Relaxed structures: Na2H4NiSe2O10

In Na2H4NiSe2O10, one O atom in 20 (site 4 of 5) was replaced by N, P or Cl. All runs used one cell of 38 atoms, in which the atoms and the lattice relaxed.

Na2H4NiSe2O10 (P-1), spin-polarized, relaxed in HSE06:
{"group": "P-1", "cell": {"a": 5.525, "b": 5.969, "c": 7.25, "alpha": 109.27, "beta": 98.51, "gamma": 107.5}, "sites": [["H", "2i", 0.0821, 0.1507, 0.7087], ["H", "2i", 0.1376, 0.1252, 0.3873], ["Na", "2i", 0.342, 0.7216, 0.2551], ["Ni", "1a", 0, 0, 0], ["O", "2i", 0.0691, 0.9633, 0.2679], ["O", "2i", 0.0877, 0.6698, 0.8701], ["O", "2i", 0.2805, 0.3642, 0.634], ["O", "2i", 0.3516, 0.8242, 0.6192], ["O", "2i", 0.3951, 0.2272, 0.0531], ["Se", "2i", 0.3319, 0.6659, 0.7631]]}

Na2H4NiSe2O10 (P-1), spin-polarized, relaxed in PBEsol:
{"group": "P-1", "cell": {"a": 5.492, "b": 5.908, "c": 7.181, "alpha": 109.37, "beta": 98.67, "gamma": 107.54}, "sites": [["H", "2i", 0.0846, 0.1529, 0.7088], ["H", "2i", 0.1398, 0.1331, 0.3911], ["Na", "2i", 0.3402, 0.7194, 0.2472], ["Ni", "1a", 0, 0, 0], ["O", "2i", 0.0716, 0.9652, 0.2678], ["O", "2i", 0.0796, 0.6684, 0.8719], ["O", "2i", 0.2785, 0.3574, 0.6322], ["O", "2i", 0.3474, 0.8256, 0.6136], ["O", "2i", 0.3918, 0.2224, 0.0461], ["Se", "2i", 0.3299, 0.6679, 0.7628]]}

Na2H4NiSe2O10 (P-1), spin-polarized, relaxed in r2SCAN:
{"group": "P-1", "cell": {"a": 5.482, "b": 5.91, "c": 7.146, "alpha": 108.7, "beta": 98.72, "gamma": 107.33}, "sites": [["H", "2i", 0.0842, 0.1513, 0.7061], ["H", "2i", 0.1386, 0.1254, 0.3884], ["Na", "2i", 0.3399, 0.7161, 0.2489], ["Ni", "1a", 0, 0, 0], ["O", "2i", 0.0703, 0.9609, 0.2695], ["O", "2i", 0.0825, 0.6675, 0.8696], ["O", "2i", 0.2847, 0.3667, 0.6292], ["O", "2i", 0.3504, 0.8334, 0.6166], ["O", "2i", 0.3938, 0.2253, 0.049], ["Se", "2i", 0.3318, 0.6694, 0.7614]]}

N substituting for O (site 4 of 5) in Na2H4NiSe2O10 (P-1), 1 in 20, spin-polarized, relaxed in HSE06:
38
Lattice="3.7948 5.6802 -0.0641 2.8275 -2.9109 -6.5541 -4.4302 2.8763 -6.6561" pbc="T T T"
O 2.334 4.683 -11.495
H 1.664 3.984 -11.333
O 0.864 2.548 -10.795
H 2.321 5.255 -10.699
N -1.771 2.964 -9.218
H 1.001 3.187 -9.19
O 3.772 2.864 -9.129
O 2.425 5.849 -9.046
H 1.602 4.485 -8.551
O 0.94 3.768 -8.405
Na -0.976 5.203 -8.36
Na 0.746 -0.583 -8.235
Se -1.736 1.576 -8.197
Se 3.779 1.556 -8.179
O 0.57 7.038 -7.563
O 2.313 1.294 -7.46
O -0.598 1.637 -6.993
O 4.908 1.63 -6.975
Ni 2.826 -2.905 -6.551
Ni 1.083 2.818 -6.631
O -2.738 4.029 -6.274
O 2.796 3.961 -6.272
O 1.6 -1.373 -5.764
O -0.132 4.35 -5.806
Se 3.939 4.048 -5.085
Se -1.598 4.094 -5.084
Na 3.19 0.5 -5.011
Na 1.445 6.215 -4.975
O 1.243 1.861 -4.865
H 0.585 1.151 -4.699
O 3.571 5.414 -4.247
H 1.227 2.442 -4.079
O 3.967 2.748 -4.124
O -1.586 2.787 -4.131
H -0.124 0.389 -2.574
O 1.324 3.107 -2.466
H 0.529 1.677 -1.949
O -0.127 0.964 -1.781

N substituting for O (site 4 of 5) in Na2H4NiSe2O10 (P-1), 1 in 20, spin-polarized, relaxed in PBEsol:
38
Lattice="3.7566 5.6053 -0.0795 2.8147 -2.8643 -6.4776 -4.3763 2.8511 -6.573" pbc="T T T"
O 2.345 4.666 -11.357
H 1.675 3.934 -11.196
O 0.907 2.571 -10.659
H 2.302 5.25 -10.537
N -1.763 2.986 -9.159
O 3.744 2.863 -9.073
H 0.99 3.124 -9.105
O 2.352 5.744 -8.954
H 1.561 4.493 -8.462
O 0.918 3.714 -8.298
Na -0.973 5.134 -8.207
Na 0.725 -0.568 -8.107
Se -1.731 1.636 -8.146
Se 3.74 1.555 -8.098
O 2.247 1.271 -7.381
O 0.529 6.969 -7.438
O -0.559 1.642 -6.907
O 4.869 1.616 -6.853
Ni -0.607 8.44 -6.652
Ni 1.07 2.779 -6.568
O 2.783 3.907 -6.261
O -2.702 3.993 -6.237
O -0.06 4.31 -5.756
O 1.656 -1.35 -5.703
Na 3.187 0.498 -4.959
Se -1.549 4.039 -5.021
Se 3.929 3.984 -5.038
Na 1.454 6.164 -5.024
O 1.261 1.854 -4.824
H 0.596 1.117 -4.65
O -0.209 -0.218 -4.134
H 1.227 2.447 -4.018
O -1.538 2.73 -4.046
O 3.947 2.692 -4.043
H -0.092 0.331 -2.563
O 1.312 3.029 -2.457
H 0.561 1.644 -1.915
O -0.117 0.919 -1.75

N substituting for O (site 4 of 5) in Na2H4NiSe2O10 (P-1), 1 in 20, spin-polarized, relaxed in r2SCAN:
38
Lattice="3.769 5.633 -0.0253 2.7995 -2.925 -6.5044 -4.3914 2.8021 -6.5686" pbc="T T T"
O 2.324 4.552 -11.331
H 1.633 3.871 -11.168
O 0.823 2.425 -10.631
H 2.311 5.139 -10.541
N -1.785 2.928 -9.123
H 0.987 3.1 -9.077
O 3.722 2.85 -9.032
O -1.335 0.125 -8.909
H 1.596 4.407 -8.449
O 0.918 3.7 -8.3
Na -0.975 5.115 -8.191
Na 0.737 -0.62 -8.119
Se -1.726 1.532 -8.113
Se 3.74 1.522 -8.097
O 2.263 1.226 -7.385
O 0.544 6.917 -7.434
O -0.595 1.574 -6.878
O 4.86 1.579 -6.865
Ni 2.799 -2.921 -6.501
Ni 1.073 2.75 -6.543
O -2.704 3.945 -6.213
O 2.782 3.882 -6.209
O 1.614 -1.386 -5.708
O -0.098 4.289 -5.707
Na 3.169 0.453 -4.996
Se -1.576 3.997 -4.991
Se 3.917 3.955 -4.994
Na 1.446 6.117 -4.931
O 1.244 1.796 -4.794
H 0.568 1.099 -4.626
O -1.549 2.67 -4.055
O 3.519 5.312 -4.137
H 1.224 2.393 -4.015
O 3.956 2.636 -4.047
H -0.118 0.367 -2.554
O 1.342 3.097 -2.454
H 0.546 1.661 -1.937
O -0.124 0.958 -1.768

P substituting for O (site 4 of 5) in Na2H4NiSe2O10 (P-1), 1 in 20, spin-polarized, relaxed in HSE06:
38
Lattice="3.9321 5.8189 -0.2186 2.8578 -2.7555 -6.6794 -4.3794 2.9843 -6.8567" pbc="T T T"
Ni 2.382 6.051 -13.7
O 2.505 5.095 -11.896
H 1.865 4.37 -11.724
O 1.085 2.941 -11.173
H 2.514 5.62 -11.069
P -1.743 3.205 -9.777
H 1.118 3.399 -9.468
O 3.975 3.127 -9.396
O 2.581 5.93 -9.268
H 1.764 4.643 -8.782
O 1.075 3.938 -8.653
Se 3.968 1.791 -8.49
Na -0.714 5.593 -8.47
Na 0.823 -0.401 -8.312
Se -1.622 1.587 -8.339
O 2.541 1.549 -7.683
O 0.888 7.247 -7.685
O 5.153 1.802 -7.319
O -0.371 1.655 -7.238
Ni 1.168 2.99 -6.876
O -2.844 4.275 -6.384
O 2.738 4.273 -6.413
O -0.176 4.464 -6.175
O 1.448 -1.262 -6.03
Na 3.474 0.831 -5.568
Se 4.003 4.349 -5.355
Se -1.579 4.285 -5.316
Na 1.592 6.472 -5.306
O 1.355 2.022 -5.097
H 0.679 1.333 -4.925
O 4.084 3.049 -4.395
O -0.206 -0.077 -4.302
H 1.357 2.596 -4.303
O -1.562 2.99 -4.35
O 1.411 3.182 -2.659
H -0.194 0.44 -2.599
H 0.596 1.609 -1.944
O -0.125 0.97 -1.777

P substituting for O (site 4 of 5) in Na2H4NiSe2O10 (P-1), 1 in 20, spin-polarized, relaxed in PBEsol:
38
Lattice="3.8385 5.7094 -0.1966 2.8359 -2.7564 -6.5885 -4.35 2.9569 -6.7535" pbc="T T T"
Ni 2.32 5.909 -13.496
O 2.432 4.991 -11.697
H 1.766 4.258 -11.53
O 1.006 2.871 -10.975
H 2.411 5.531 -10.852
P -1.792 3.216 -9.676
O 3.861 3.069 -9.333
H 1.045 3.303 -9.331
O 2.473 5.817 -9.129
H 1.663 4.609 -8.651
O 0.976 3.862 -8.505
Se 3.849 1.743 -8.383
Na -0.802 5.496 -8.292
Na 0.787 -0.43 -8.205
Se -1.655 1.619 -8.223
O 2.375 1.464 -7.618
O 0.723 7.125 -7.556
O 5.006 1.774 -7.147
O -0.425 1.655 -7.048
Ni 1.141 2.917 -6.759
O 2.785 4.109 -6.431
O -2.728 4.159 -6.38
O -0.057 4.417 -5.969
O 1.585 -1.233 -5.902
Na 3.373 0.673 -5.549
Se 3.985 4.212 -5.262
Se -1.534 4.192 -5.193
Na 1.504 6.347 -5.235
O 1.354 1.955 -5.003
H 0.646 1.26 -4.838
O 4.038 2.922 -4.261
O -0.213 -0.077 -4.247
H 1.33 2.554 -4.199
O -1.543 2.898 -4.198
H -0.177 0.393 -2.603
O 1.372 3.094 -2.612
H 0.579 1.625 -1.948
O -0.132 0.944 -1.765

P substituting for O (site 4 of 5) in Na2H4NiSe2O10 (P-1), 1 in 20, spin-polarized, relaxed in r2SCAN:
38
Lattice="3.8676 5.7437 -0.1761 2.8318 -2.7808 -6.6276 -4.3542 2.9303 -6.7761" pbc="T T T"
Ni 2.33 5.896 -13.53
O 2.45 4.966 -11.727
H 1.778 4.268 -11.557
O 1.011 2.814 -11.016
H 2.457 5.506 -10.904
P -1.769 3.148 -9.691
O 3.877 3.093 -9.318
H 1.069 3.307 -9.348
O 2.539 5.822 -9.126
H 1.709 4.567 -8.668
O 1.007 3.864 -8.542
Se 3.879 1.745 -8.413
Na -0.768 5.504 -8.38
Na 0.809 -0.435 -8.237
Se -1.643 1.557 -8.237
O 2.422 1.451 -7.651
O 0.772 7.111 -7.569
O 5.028 1.764 -7.189
O -0.429 1.622 -7.073
Ni 1.144 2.911 -6.786
O 2.777 4.121 -6.412
O -2.756 4.162 -6.36
O -0.095 4.412 -6.006
O 1.53 -1.251 -5.938
Na 3.384 0.673 -5.563
Se 3.981 4.224 -5.27
Se -1.544 4.186 -5.211
Na 1.512 6.332 -5.214
O 1.348 1.943 -5.024
H 0.637 1.282 -4.858
O -0.247 -0.135 -4.255
O 4.059 2.918 -4.305
H 1.344 2.539 -4.242
O -1.539 2.88 -4.245
H -0.204 0.419 -2.587
O 1.413 3.167 -2.639
H 0.591 1.599 -1.947
O -0.135 0.964 -1.77

Cl substituting for O (site 4 of 5) in Na2H4NiSe2O10 (P-1), 1 in 20, spin-polarized, relaxed in HSE06:
38
Lattice="3.8129 5.7437 -0.252 2.829 -2.72 -6.7306 -4.4368 3.1139 -7.0267" pbc="T T T"
Ni 2.193 6.142 -13.949
O 2.305 5.218 -12.121
H 1.685 4.472 -11.946
O 0.952 3.051 -11.419
H 2.297 5.752 -11.305
Cl -1.901 3.412 -10.187
H 0.923 3.42 -9.617
O 3.791 3.133 -9.506
O 2.365 6.05 -9.437
Na -0.819 5.707 -9.096
H 1.584 4.63 -8.914
O 0.891 3.942 -8.79
Se 3.803 1.813 -8.574
Na 0.722 -0.401 -8.384
Se -1.711 1.704 -8.337
O 0.601 7.243 -7.858
O 2.352 1.525 -7.825
O 4.932 1.879 -7.357
O -0.521 1.679 -7.154
Ni 1.085 3.008 -6.965
O 2.781 4.183 -6.675
O -2.734 4.261 -6.651
O -0.107 4.515 -6.171
O 1.547 -1.153 -6.02
Na 3.395 0.839 -5.626
Se -1.587 4.347 -5.454
Se 3.918 4.352 -5.49
Na 1.4 6.51 -5.366
O 1.289 2.081 -5.185
H 0.621 1.387 -5
O 3.979 3.077 -4.491
O -0.302 -0.02 -4.433
H 1.315 2.633 -4.378
O -1.65 3.089 -4.441
O 1.354 3.176 -2.676
H -0.176 0.437 -2.614
H 0.56 1.627 -1.975
O -0.134 0.964 -1.792

Cl substituting for O (site 4 of 5) in Na2H4NiSe2O10 (P-1), 1 in 20, spin-polarized, relaxed in PBEsol:
38
Lattice="3.7792 5.6457 -0.2577 2.8119 -2.6678 -6.6359 -4.4224 3.0881 -6.9467" pbc="T T T"
Ni 2.169 6.058 -13.786
O 2.269 5.192 -11.953
H 1.634 4.427 -11.787
O 0.921 3.053 -11.256
H 2.223 5.736 -11.118
Cl -1.934 3.387 -10.133
O 3.746 3.118 -9.456
H 0.903 3.368 -9.52
O 2.301 5.962 -9.329
Na -0.868 5.591 -8.891
H 1.544 4.624 -8.804
O 0.854 3.894 -8.672
Se 3.757 1.807 -8.485
Na 0.709 -0.361 -8.303
Se -1.726 1.751 -8.22
O 2.28 1.499 -7.738
O 0.523 7.148 -7.724
O 4.895 1.856 -7.237
O -0.478 1.685 -7.036
Ni 1.08 2.958 -6.879
O 2.772 4.104 -6.661
O -2.691 4.181 -6.64
O -0.048 4.471 -6.083
O 1.596 -1.11 -5.957
Na 3.358 0.811 -5.588
Se -1.563 4.274 -5.382
Se 3.906 4.276 -5.432
Na 1.354 6.417 -5.323
O 1.291 2.062 -5.116
H 0.598 1.358 -4.933
O -0.308 0.029 -4.375
O 3.954 3.003 -4.407
H 1.307 2.623 -4.286
O -1.633 3.018 -4.343
O 1.332 3.077 -2.665
H -0.157 0.393 -2.623
H 0.561 1.617 -1.968
O -0.14 0.93 -1.78

Cl substituting for O (site 4 of 5) in Na2H4NiSe2O10 (P-1), 1 in 20, spin-polarized, relaxed in r2SCAN:
38
Lattice="3.7834 5.6708 -0.2285 2.8105 -2.7132 -6.6834 -4.4131 3.0557 -6.9592" pbc="T T T"
Ni 2.173 6.021 -13.816
O 2.286 5.136 -11.984
H 1.642 4.406 -11.814
O 0.918 2.972 -11.298
H 2.263 5.684 -11.174
Cl -1.918 3.339 -10.117
O 3.737 3.11 -9.451
H 0.892 3.336 -9.532
O 2.351 5.952 -9.334
Na -0.843 5.589 -8.953
H 1.562 4.549 -8.83
O 0.855 3.867 -8.706
Se 3.765 1.781 -8.517
Na 0.721 -0.403 -8.331
Se -1.706 1.67 -8.231
O 2.303 1.462 -7.777
O 0.557 7.113 -7.739
O 4.889 1.837 -7.276
O -0.509 1.623 -7.032
Ni 1.084 2.94 -6.898
O 2.779 4.099 -6.654
O -2.689 4.175 -6.622
O -0.063 4.456 -6.082
O 1.573 -1.132 -5.978
Na 3.358 0.764 -5.607
Se -1.563 4.261 -5.384
Se 3.899 4.263 -5.433
Na 1.36 6.398 -5.284
O 1.299 2.028 -5.13
H 0.605 1.357 -4.944
O 3.455 5.623 -4.609
O -1.624 2.995 -4.367
O 3.967 2.971 -4.443
H 1.329 2.593 -4.328
O 1.361 3.137 -2.673
H -0.178 0.407 -2.605
H 0.562 1.603 -1.973
O -0.144 0.948 -1.786
